Computed properties of Al2Ga2TiO8 (C2/m)

Al2Ga2TiO8 was built from Ga4TiO8 (C2/m) by replacing 50% of the Ga by Al in an ordered pattern.

Method
HSE06: hybrid DFT (our DFT code), gave the structure
r2SCAN: meta-GGA DFT (our DFT code), relaxed for itself
SevenNet-0: machine-learned potential, relaxed for itself

Computing times, on virtual CPUs of a shared AMD EPYC server
Method | k-points | One run
HSE06 (our DFT code) | 5×5×5 | 73 s on 2 CPUs
r2SCAN (our DFT code) | 9×9×9 | 2.1 min on 1 CPU
r2SCAN+rVV10 (our DFT code) | 9×9×9 | 88 s on 1 CPU
HLE17 (VASP) | 9×9×9 | not given
HSEsol (our DFT code) | 5×5×5 | 58 s on 2 CPUs
SevenNet-0 | n/a | under 1 s on 1 CPU
One run is the wall time to compute the 13-atom cell from scratch, at fixed geometry with those k-points, plus any analysis of its bands, orbitals and charges, which differs between methods. Semilocal runs correct the energies, forces and stresses of HSE06 (our DFT code) and HSEsol (our DFT code) for a coarse k-mesh, and a single run's time leaves them out.

The HSE06 k-mesh is coarse, which can put its gap about 0.05 eV off.

Structure
The crystal is monoclinic (C2/m). Its primitive cell in POSCAR format:
Al2Ga2TiO8
1.0
0 -2.9816 0
-6.0355 1.4908 -0.0141
-0.7894 1.4908 -7.7548
O Ti Ga Al
8 1 2 2
Direct
0.9008 0.4909 0.3107
0.0992 0.5091 0.6893
0.8298 0.8765 0.783
0.1702 0.1235 0.217
0.6417 0.8272 0.4563
0.3583 0.1728 0.5437
0.5522 0.1923 0.912
0.4478 0.8077 0.088
0 0 0
0.7645 0.1647 0.3644
0.2355 0.8353 0.6356
0.5333 0.3557 0.7109
0.4667 0.6443 0.2891

Stability
At 0 K, HSE06 finds no imaginary vibration at the zone centre. Its HSE06 energy of mixing from Ga4TiO8 and Al4TiO8 in the C2/m structure is +9 meV/atom.

Properties
Property | HSE06 | r2SCAN | SevenNet-0
Band gap (eV) | 4.40 | 3.03 | n/a
Formation energy (eV/atom) | −2.691 | −2.825 | −2.601
Volume per atom (Å³) | 10.73 | 10.75 | 11.15
Bulk modulus (GPa) | n/a | n/a | 153
Shear modulus (GPa) | n/a | n/a | 69
Debye temperature from elasticity (K) | n/a | n/a | 599

In HSE06 the gap is nearly direct. The hybrid HSEsol in our DFT code disagrees on the shear modulus, giving 92 GPa.